Crystal record: Rb2KVO8 (I-42m)

Rb2KVO8 was derived from K3TaO8 (I-42m) by replacing 66.7% of the K by Rb in an ordered pattern, then replacing Ta by V.

Method
VASP relaxed the cell in PBEsol, with PBE PAW potentials (O, K_sv, V_sv, Rb_sv), a 520 eV cutoff, Gaussian smearing of 0.02 eV. A copy was also relaxed with the machine-learned potential MACE-MPA-0 and r2SCAN (VASP).

Computing times, on virtual CPUs of a shared Intel Xeon server
Method | k-points | One run
PBEsol (VASP) | 5×5×5 | 2.5 min on 1 CPU
r2SCAN (VASP) | 5×5×5 | 3.7 min on 2 CPUs
MACE-MPA-0 | n/a | under 1 s on 1 CPU
One run is the wall time to compute the 12-atom cell from scratch, at fixed geometry with those k-points, plus any analysis of its bands, orbitals and charges, which differs between methods.

Structure
data_Rb2KVO8
_symmetry_space_group_name_H-M 'I-42m'
_symmetry_Int_Tables_number 121
_cell_length_a 6.919
_cell_length_b 6.919
_cell_length_c 7.608
_cell_angle_alpha 90
_cell_angle_beta 90
_cell_angle_gamma 90
loop_
_atom_site_label
_atom_site_fract_x
_atom_site_fract_y
_atom_site_fract_z
O1 0.3703 0.3703 0.315
O2 0.1987 0.8013 0.0154
Rb1 0 0.5 0.25
K1 0 0 0.5
V1 0 0 0

K has 8 O at 2.71 to 2.95 Å; V has 8 O at 1.90 to 1.95 Å.

Stability
At 0 K, PBEsol finds no imaginary vibration at the zone centre.

Properties
Property | PBEsol | MACE-MPA-0 | r2SCAN
Band gap (eV) | 1.10 | n/a | 1.52
Formation energy (eV/atom) | −1.388 | n/a | −1.453
Volume per atom (Å³) | 15.18 | 16.53 | 15.28
Bulk modulus (GPa) | 34 | 33 | n/a
Harmonic-mean electron mass (m_e) | 3.476 | n/a | 4.224
Shear modulus (GPa) | 14 | 13 | n/a
Debye temperature from elasticity (K) | 270 | 259 | n/a
Highest TO phonon at Γ (cm⁻¹) | 959 | 883 | n/a

In PBEsol the gap is indirect; the valence edge is mainly O p; the conduction edge is mainly V d.